Computed properties of La3CAs (Pm-3m)

This crystal was derived from La3CSb (Pm-3m) by replacing Sb by As.

r2SCAN: meta-GGA DFT (our DFT code), gave the structure
PBEsol: plane-wave DFT (our DFT code), relaxed for itself

Computing times, on virtual CPUs of a shared AMD EPYC server
Method | k-points | One run
r2SCAN (our DFT code) | 8×8×8 | 32 s on 1 CPU
r2SCAN (VASP) | 8×8×8 | not given
PBEsol (our DFT code) | 8×8×8 | 16 s on 1 CPU
r2SCAN+D3(BJ) (VASP) | 8×8×8 | not given
MS1 (VASP) | 8×8×8 | not given
HSE06 (our DFT code) | 7×7×7 | 31 s on 4 CPUs
HISS+SOC (our DFT code) | 7×7×7 | 85 s on 16 CPUs
One run is the wall time to compute the 5-atom cell from scratch, at fixed geometry with those k-points, plus any analysis of its bands, orbitals and charges, which differs between methods.

A machine-learned potential finds that this structure, once disturbed, distorts and gains at least 73 meV per atom. The formation energy's elemental references include diamond-cubic C. The plasma energy is the unscreened one, from the bands' slopes on the Fermi surface, which was sampled on a fine grid of its own, and not on the k-mesh. It is not the plasmon's energy, which is shifted by transitions between bands. Among metals that have been measured, Drude fits to optical data mostly come within 10% of such values for simple and noble metals. They are up to about 40% lower for transition metals and their compounds, and lower still for strongly correlated ones. The product ρλ of resistivity and mean free path follows from the Fermi surface alone, which was sampled on a fine grid of its own, and not on the k-mesh. It assumes one mean free path λ for all electrons, and gives neither ρ nor λ by itself. The smaller it is, the less resistivity a thin film's or wire's surfaces add. As a guide to real films it is rough: among metals that have been measured, fits to resistivity against thickness match it for some, and are larger for most, at times tenfold.

{"space_group": "Pm-3m (No. 221)", "abc_angstrom": [5.103, 5.103, 5.103], "angles": [90, 90, 90], "sites": [["C", "1b", 0.5, 0.5, 0.5], ["As", "1a", 0, 0, 0], ["La", "3c", 0, 0.5, 0.5]]}

At 0 K, PBEsol finds no imaginary vibration at the zone centre, though the machine-learned potential PET-MAD-S 1.6 finds it unstable, with imaginary vibration in a supercell of 40 atoms (down to 53i cm⁻¹).

Method | Formation energy (eV/atom) | Volume per atom (Å³) | Drude plasma energy (mean over directions), in eV | Resistivity times mean free path, ρλ (mean over directions), in 10⁻¹⁶ Ω m²
r2SCAN | −0.644 | 26.57 | 4.39 | 13.9
PBEsol | −0.478 | 25.52 | 4.35 | 13.5

It has no band gap in r2SCAN, and the states at the Fermi level are mainly La d. It has none in HSE06 or HISS+SOC either.